Relaxed structures: Si5Ge2Sn3

In Si5Ge2Sn3, a fraction x of the Si atoms was replaced by Nb. Every composition used one cell of 10 atoms with 5 of these sites, and the atoms and the lattice relaxed.

Si5Ge2Sn3 (Cm), relaxed in RPBE (SIESTA):
{"group": "Cm", "cell": {"a": 21.945, "b": 4.171, "c": 5.911, "beta": 105.48}, "sites": [["Ge", "2a", 0.1073, 0.5, 0.1021], ["Ge", "2a", 0.2841, 0.5, 0.2757], ["Si", "2a", 0.01, 0.5, 0.2367], ["Si", "2a", 0.1125, 0, 0.8711], ["Si", "2a", 0.1965, 0.5, 0.4679], ["Si", "2a", 0.1998, 0, 0.6968], ["Si", "2a", 0.287, 0, 0.0447], ["Sn", "2a", 0.0125, 0, 0.5041], ["Sn", "2a", 0.3937, 0.5, 0.6156], ["Sn", "2a", 0.3966, 0, 0.9352]]}

Nb4SiGe2Sn3 (Imm2), unstable to distortion according to a learned potential, relaxed in RPBE (SIESTA):
{"group": "Imm2", "cell": {"a": 3.806, "b": 5.299, "c": 21.91}, "sites": [["Ge", "2a", 0, 0, 0.2885], ["Ge", "2a", 0, 0, 0.4589], ["Nb", "2b", 0, 0.5, 0.2898], ["Nb", "2b", 0, 0.5, 0.4451], ["Nb", "2b", 0, 0.5, 0.7119], ["Nb", "2b", 0, 0.5, 0.8716], ["Si", "2a", 0, 0, 0.8695], ["Sn", "2a", 0, 0, 0.6806], ["Sn", "2b", 0, 0.5, 0.053], ["Sn", "2b", 0, 0.5, 0.5813]]}
